Relaxed structures: BAs

One point defect at a time was put into BAs: As vacancy; B-on-As antisite; As interstitial. The perfect cell has 32 atoms. Its lattice was held, and the atoms relaxed.

A neutral As vacancy in BAs (F-43m), 32-atom cell, spin-polarized, relaxed in r2SCAN (VASP):
{"group": "I-43m", "cell": {"a": 9.573}, "sites": [["As", "6b", 0, 0, 0.5], ["As", "24g", 0.0008, 0.2487, 0.7513], ["B", "8c", 0.1328, 0.1328, 0.1328], ["B", "24g", 0.1247, 0.1247, 0.6249]]}

A neutral B-on-As antisite in BAs (F-43m), 32-atom cell, relaxed in r2SCAN (VASP):
{"group": "I-43m", "cell": {"a": 9.573}, "sites": [["As", "6b", 0, 0, 0.5], ["As", "24g", 0.0003, 0.2463, 0.2463], ["B", "2a", 0, 0, 0], ["B", "8c", 0.1104, 0.1104, 0.1104], ["B", "24g", 0.1252, 0.3734, 0.3734]]}

A neutral B-on-As antisite in BAs (F-43m), 32-atom cell, relaxed in PBEsol (GPAW):
{"group": "I-43m", "cell": {"a": 9.549}, "sites": [["As", "6b", 0, 0, 0.5], ["As", "24g", 0.0007, 0.246, 0.246], ["B", "2a", 0, 0, 0], ["B", "8c", 0.1098, 0.1098, 0.1098], ["B", "24g", 0.1251, 0.3733, 0.3733]]}

A neutral As interstitial in BAs (F-43m), 32-atom cell, spin-polarized, relaxed in r2SCAN (VASP):
33
Lattice="0 -4.7866 6.7693 6.7693 4.7866 0 0 4.7866 6.7693" pbc="T T T"
B 3.365 1.197 1.718
As 5.069 2.468 1.849
As 0.134 -0.084 3.257
B 5.121 3.661 3.466
B 0.35 1.094 4.87
B 6.719 1.206 5.022
As 1.847 2.413 5.006
As 1.585 -2.368 5.071
B 3.471 1.204 5.066
As 5.095 2.412 5.051
As 4.623 6.837 6.067
B 5.049 3.64 6.649
B 1.618 3.504 6.748
As 6.728 4.885 6.68
B 1.643 -1.142 6.753
As 3.32 0.094 6.804
As 3.247 4.684 6.808
B 4.946 -1.031 7.005
As 5.103 2.438 8.265
B 0.032 -3.592 8.364
As 1.702 -2.363 8.423
B 0.013 1.29 8.4
As 1.704 2.389 8.429
B 3.389 1.279 8.453
B 5.188 3.775 9.82
As 0.088 0.109 10.04
B 1.762 -1.141 10.098
B 1.763 3.519 10.1
As 3.436 0.099 10.174
As 3.424 4.767 10.156
As 5.697 2.309 10.978
B 3.09 1.127 11.951
As 6.725 4.753 13.464
